Relaxed structures: Al2GeSe

Biaxial strain was applied to Al2GeSe in the (001) plane. Positive strain is tensile. The atoms and the rest of the lattice relaxed, so that the only stress is the imposed one.

Al2GeSe (I-42d), relaxed in HSE06 (VASP):
{"group": "I-42d", "cell": {"a": 5.726, "c": 11.586}, "sites": [["Al", "8d", 0.2331, 0.75, 0.125], ["Ge", "4a", 0, 0, 0], ["Se", "4b", 0, 0, 0.5]]}

Al2GeSe (I-42d), relaxed in PBEsol (GPAW):
{"group": "I-42d", "cell": {"a": 5.729, "c": 11.585}, "sites": [["Al", "8d", 0.234, 0.75, 0.125], ["Ge", "4a", 0, 0, 0], ["Se", "4b", 0, 0, 0.5]]}

Al2GeSe (I-42d), relaxed in MS1 (VASP):
{"group": "I-42d", "cell": {"a": 5.739, "c": 11.612}, "sites": [["Al", "8d", 0.2331, 0.75, 0.125], ["Ge", "4a", 0, 0, 0], ["Se", "4b", 0, 0, 0.5]]}

Al2GeSe (I-42d), relaxed in r2SCAN+D3(BJ) (GPAW):
{"group": "I-42d", "cell": {"a": 5.704, "c": 11.541}, "sites": [["Al", "8d", 0.2326, 0.75, 0.125], ["Ge", "4a", 0, 0, 0], ["Se", "4b", 0, 0, 0.5]]}

Al2GeSe (I-42d), relaxed in optB88-vdW (SIESTA):
{"group": "I-42d", "cell": {"a": 5.822, "c": 11.765}, "sites": [["Al", "8d", 0.231, 0.75, 0.125], ["Ge", "4a", 0, 0, 0], ["Se", "4b", 0, 0, 0.5]]}

Al2GeSe (I-42d), -0.8% biaxial strain in the (001) plane, relaxed in HSE06 (VASP):
{"group": "I-42d", "cell": {"a": 5.68, "c": 11.669}, "sites": [["Al", "8d", 0.2332, 0.75, 0.125], ["Ge", "4a", 0, 0, 0], ["Se", "4b", 0, 0, 0.5]]}

Al2GeSe (I-42d), -0.8% biaxial strain in the (001) plane, relaxed in PBEsol (GPAW):
{"group": "I-42d", "cell": {"a": 5.683, "c": 11.676}, "sites": [["Al", "8d", 0.2341, 0.75, 0.125], ["Ge", "4a", 0, 0, 0], ["Se", "4b", 0, 0, 0.5]]}

Al2GeSe (I-42d), -0.8% biaxial strain in the (001) plane, relaxed in r2SCAN (VASP):
{"group": "I-42d", "cell": {"a": 5.673, "c": 11.651}, "sites": [["Al", "8d", 0.2321, 0.75, 0.125], ["Ge", "4a", 0, 0, 0], ["Se", "4b", 0, 0, 0.5]]}

Al2GeSe (I-42d), -0.8% biaxial strain in the (001) plane, relaxed in MS1 (VASP):
{"group": "I-42d", "cell": {"a": 5.693, "c": 11.679}, "sites": [["Al", "8d", 0.2333, 0.75, 0.125], ["Ge", "4a", 0, 0, 0], ["Se", "4b", 0, 0, 0.5]]}

Al2GeSe (I-42d), -0.8% biaxial strain in the (001) plane, relaxed in r2SCAN+D3(BJ) (GPAW):
{"group": "I-42d", "cell": {"a": 5.658, "c": 11.627}, "sites": [["Al", "8d", 0.2328, 0.75, 0.125], ["Ge", "4a", 0, 0, 0], ["Se", "4b", 0, 0, 0.5]]}

Al2GeSe (I-42d), -0.8% biaxial strain in the (001) plane, relaxed in optB88-vdW (SIESTA):
{"group": "I-42d", "cell": {"a": 5.775, "c": 11.854}, "sites": [["Al", "8d", 0.2311, 0.75, 0.125], ["Ge", "4a", 0, 0, 0], ["Se", "4b", 0, 0, 0.5]]}

Al2GeSe (I-42d), -1.6% biaxial strain in the (001) plane, relaxed in HSE06 (VASP):
{"group": "I-42d", "cell": {"a": 5.634, "c": 11.751}, "sites": [["Al", "8d", 0.2334, 0.75, 0.125], ["Ge", "4a", 0, 0, 0], ["Se", "4b", 0, 0, 0.5]]}

Al2GeSe (I-42d), -1.6% biaxial strain in the (001) plane, relaxed in PBEsol (GPAW):
{"group": "I-42d", "cell": {"a": 5.637, "c": 11.766}, "sites": [["Al", "8d", 0.2342, 0.75, 0.125], ["Ge", "4a", 0, 0, 0], ["Se", "4b", 0, 0, 0.5]]}

Al2GeSe (I-42d), -1.6% biaxial strain in the (001) plane, relaxed in r2SCAN (VASP):
{"group": "I-42d", "cell": {"a": 5.627, "c": 11.732}, "sites": [["Al", "8d", 0.2322, 0.75, 0.125], ["Ge", "4a", 0, 0, 0], ["Se", "4b", 0, 0, 0.5]]}

Al2GeSe (I-42d), -1.6% biaxial strain in the (001) plane, relaxed in MS1 (VASP):
{"group": "I-42d", "cell": {"a": 5.647, "c": 11.749}, "sites": [["Al", "8d", 0.2335, 0.75, 0.125], ["Ge", "4a", 0, 0, 0], ["Se", "4b", 0, 0, 0.5]]}

Al2GeSe (I-42d), -1.6% biaxial strain in the (001) plane, relaxed in r2SCAN+D3(BJ) (GPAW):
{"group": "I-42d", "cell": {"a": 5.612, "c": 11.713}, "sites": [["Al", "8d", 0.2329, 0.75, 0.125], ["Ge", "4a", 0, 0, 0], ["Se", "4b", 0, 0, 0.5]]}

Al2GeSe (I-42d), -1.6% biaxial strain in the (001) plane, relaxed in optB88-vdW (SIESTA):
{"group": "I-42d", "cell": {"a": 5.729, "c": 11.937}, "sites": [["Al", "8d", 0.2313, 0.75, 0.125], ["Ge", "4a", 0, 0, 0], ["Se", "4b", 0, 0, 0.5]]}

Al2GeSe (I-42d), -2.4% biaxial strain in the (001) plane, relaxed in HSE06 (VASP):
{"group": "I-42d", "cell": {"a": 5.588, "c": 11.833}, "sites": [["Al", "8d", 0.2335, 0.75, 0.125], ["Ge", "4a", 0, 0, 0], ["Se", "4b", 0, 0, 0.5]]}

Al2GeSe (I-42d), -2.4% biaxial strain in the (001) plane, relaxed in PBEsol (GPAW):
{"group": "I-42d", "cell": {"a": 5.591, "c": 11.855}, "sites": [["Al", "8d", 0.2343, 0.75, 0.125], ["Ge", "4a", 0, 0, 0], ["Se", "4b", 0, 0, 0.5]]}

Al2GeSe (I-42d), -2.4% biaxial strain in the (001) plane, relaxed in r2SCAN (VASP):
{"group": "I-42d", "cell": {"a": 5.581, "c": 11.815}, "sites": [["Al", "8d", 0.2324, 0.75, 0.125], ["Ge", "4a", 0, 0, 0], ["Se", "4b", 0, 0, 0.5]]}

Al2GeSe (I-42d), -2.4% biaxial strain in the (001) plane, relaxed in MS1 (VASP):
{"group": "I-42d", "cell": {"a": 5.601, "c": 11.823}, "sites": [["Al", "8d", 0.2337, 0.75, 0.125], ["Ge", "4a", 0, 0, 0], ["Se", "4b", 0, 0, 0.5]]}

Al2GeSe (I-42d), -2.4% biaxial strain in the (001) plane, relaxed in r2SCAN+D3(BJ) (GPAW):
{"group": "I-42d", "cell": {"a": 5.567, "c": 11.797}, "sites": [["Al", "8d", 0.233, 0.75, 0.125], ["Ge", "4a", 0, 0, 0], ["Se", "4b", 0, 0, 0.5]]}

Al2GeSe (I-42d), -2.4% biaxial strain in the (001) plane, relaxed in optB88-vdW (SIESTA):
{"group": "I-42d", "cell": {"a": 5.682, "c": 12.023}, "sites": [["Al", "8d", 0.2314, 0.75, 0.125], ["Ge", "4a", 0, 0, 0], ["Se", "4b", 0, 0, 0.5]]}

Al2GeSe (I-42d), -2.4% biaxial strain in the (001) plane, other dimensions held, relaxed in HSE06 (VASP):
{"group": "I-42d", "cell": {"a": 5.588, "c": 11.586}, "sites": [["Al", "8d", 0.2342, 0.75, 0.125], ["Ge", "4a", 0, 0, 0], ["Se", "4b", 0, 0, 0.5]]}

Al2GeSe (I-42d), -2.4% biaxial strain in the (001) plane, other dimensions held, relaxed in PBEsol (GPAW):
{"group": "I-42d", "cell": {"a": 5.591, "c": 11.585}, "sites": [["Al", "8d", 0.2351, 0.75, 0.125], ["Ge", "4a", 0, 0, 0], ["Se", "4b", 0, 0, 0.5]]}

Al2GeSe (I-42d), -2.4% biaxial strain in the (001) plane, other dimensions held, relaxed in r2SCAN (VASP):
{"group": "I-42d", "cell": {"a": 5.581, "c": 11.567}, "sites": [["Al", "8d", 0.2331, 0.75, 0.125], ["Ge", "4a", 0, 0, 0], ["Se", "4b", 0, 0, 0.5]]}

Al2GeSe (I-42d), -2.4% biaxial strain in the (001) plane, other dimensions held, relaxed in MS1 (VASP):
{"group": "I-42d", "cell": {"a": 5.601, "c": 11.611}, "sites": [["Al", "8d", 0.2342, 0.75, 0.125], ["Ge", "4a", 0, 0, 0], ["Se", "4b", 0, 0, 0.5]]}

Al2GeSe (I-42d), -2.4% biaxial strain in the (001) plane, other dimensions held, relaxed in r2SCAN+D3(BJ) (GPAW):
{"group": "I-42d", "cell": {"a": 5.567, "c": 11.541}, "sites": [["Al", "8d", 0.2338, 0.75, 0.125], ["Ge", "4a", 0, 0, 0], ["Se", "4b", 0, 0, 0.5]]}

Al2GeSe (I-42d), -2.4% biaxial strain in the (001) plane, other dimensions held, relaxed in optB88-vdW (SIESTA):
{"group": "I-42d", "cell": {"a": 5.682, "c": 11.766}, "sites": [["Al", "8d", 0.232, 0.75, 0.125], ["Ge", "4a", 0, 0, 0], ["Se", "4b", 0, 0, 0.5]]}
